Relaxed structures: PtP2

Films of PtP2 with (001) faces were cut to different thicknesses. Each has the bulk's composition, and bare surfaces. The in-plane lattice was held at the bulk's, and all atoms relaxed.

The (001) surface of PtP2 (Pa-3), 8.6 Å film, relaxed in PBEsol (GPAW):
18
Lattice="5.7015 0 0 0 5.7015 0 0 0 19.966" pbc="T T F"
P 4.987 0.862 6.599
P 3.565 3.713 6.599
Pt 2.879 0.128 7.284
Pt 5.674 2.979 7.284
P 2.23 2.342 7.658
P 0.621 5.193 7.658
P 5.053 2.202 9.374
P 3.499 5.052 9.374
Pt 0 0 9.983
Pt 2.851 2.851 9.983
P 2.203 0.649 10.592
P 0.648 3.5 10.592
P 5.081 0.509 12.308
P 3.472 3.36 12.308
Pt 0.028 2.723 12.682
Pt 2.823 5.574 12.682
P 2.136 1.989 13.367
P 0.714 4.84 13.367

The (001) surface of PtP2 (Pa-3), 11.4 Å film, relaxed in PBEsol (GPAW):
24
Lattice="5.7015 0 0 0 5.7015 0 0 0 22.8168" pbc="T T F"
P 5.01 0.781 6.577
P 3.542 3.632 6.577
Pt 2.885 0.041 7.267
Pt 5.668 2.892 7.267
P 2.223 2.273 7.691
P 0.628 5.124 7.691
P 5.064 2.132 9.357
P 3.488 4.983 9.357
Pt 2.836 2.772 9.983
Pt 0.015 5.623 9.983
P 2.221 0.553 10.593
P 0.629 3.403 10.593
P 5.072 0.553 12.224
P 3.48 3.403 12.224
Pt 5.687 2.772 12.833
Pt 2.865 5.623 12.833
P 2.213 2.132 13.46
P 0.638 4.983 13.46
P 5.073 2.273 15.126
P 3.479 5.124 15.126
Pt 0.034 0.041 15.549
Pt 2.817 2.892 15.549
P 2.16 0.781 16.24
P 0.691 3.632 16.24
